Relaxed structures: In3AlO6

Biaxial strain was applied to In3AlO6 in the (10-10) plane. Positive strain is tensile. The atoms and the rest of the lattice relaxed, so that the only stress is the imposed one.

In3AlO6 (R3), -2.4% biaxial strain in the (10-10) plane, relaxed in PBE (VASP):
10
Lattice="-4.6452 -2.6318 1.6051 -4.6452 2.6306 1.603 -4.6297 0.0012 -3.1621" pbc="T T T"
O -8.217 0.785 -1.85
O -5.787 -0.968 -1.37
O -5.795 1.637 -0.174
In -8.903 0.016 0.011
Al -4.866 0 0.03
In -1.86 -0.016 -0.011
In -11.944 0.013 0.061
O -8.214 -1.952 0.261
O -5.785 -0.655 1.594
O -8.229 1.141 1.677

In3AlO6 (R3), -1.2% biaxial strain in the (10-10) plane, relaxed in PBE (VASP):
10
Lattice="-4.6997 -2.6638 1.5807 -4.6997 2.6632 1.5796 -4.6917 0.0006 -3.1362" pbc="T T T"
O -8.318 0.796 -1.84
O -5.855 -0.984 -1.365
O -5.857 1.658 -0.178
In -12.085 0.006 0.031
In -9.029 0.007 0.006
Al -4.922 0 0.016
In -1.897 -0.007 -0.006
O -8.316 -1.971 0.24
O -5.853 -0.668 1.57
O -8.324 1.163 1.646

In3AlO6 (R3), +1.2% biaxial strain in the (10-10) plane, relaxed in PBE (VASP):
10
Lattice="-4.8081 -2.7279 1.5315 -4.8081 2.7286 1.5328 -4.8173 -0.0007 -3.0927" pbc="T T T"
O -8.52 0.814 -1.827
O -5.987 -1.01 -1.362
O -5.987 1.699 -0.189
In -12.372 -0.006 -0.035
In -9.279 -0.006 -0.009
Al -5.033 -0.001 -0.018
In -1.968 0.006 0.005
O -8.521 -2.008 0.194
O -5.989 -0.692 1.52
O -8.514 1.203 1.579

In3AlO6 (R3), +2.4% biaxial strain in the (10-10) plane, relaxed in PBE (VASP):
10
Lattice="-4.8614 -2.7598 1.5049 -4.8614 2.7614 1.5077 -4.8818 -0.0016 -3.0764" pbc="T T T"
O -8.621 0.821 -1.828
O -6.052 -1.019 -1.366
O -6.051 1.722 -0.197
In -12.518 -0.013 -0.077
In -9.404 -0.012 -0.023
Al -5.088 -0.002 -0.038
In -2.002 0.012 0.01
O -8.623 -2.027 0.165
O -6.056 -0.702 1.494
O -8.608 1.22 1.541

In3AlO6 (R3), +2.4% biaxial strain in the (10-10) plane, other dimensions held, relaxed in PBE (VASP):
10
Lattice="-4.8682 -2.7606 1.5565 -4.8682 2.7606 1.5565 -4.8682 0 -3.1129" pbc="T T T"
O -8.614 0.818 -1.824
O -6.047 -1.016 -1.369
O -6.049 1.729 -0.176
In -12.525 -0.009 -0.011
In -9.404 -0.007 0.008
Al -5.091 -0.001 -0.008
In -2.002 0.006 0.011
O -8.62 -2.029 0.214
O -6.058 -0.705 1.549
O -8.613 1.213 1.607
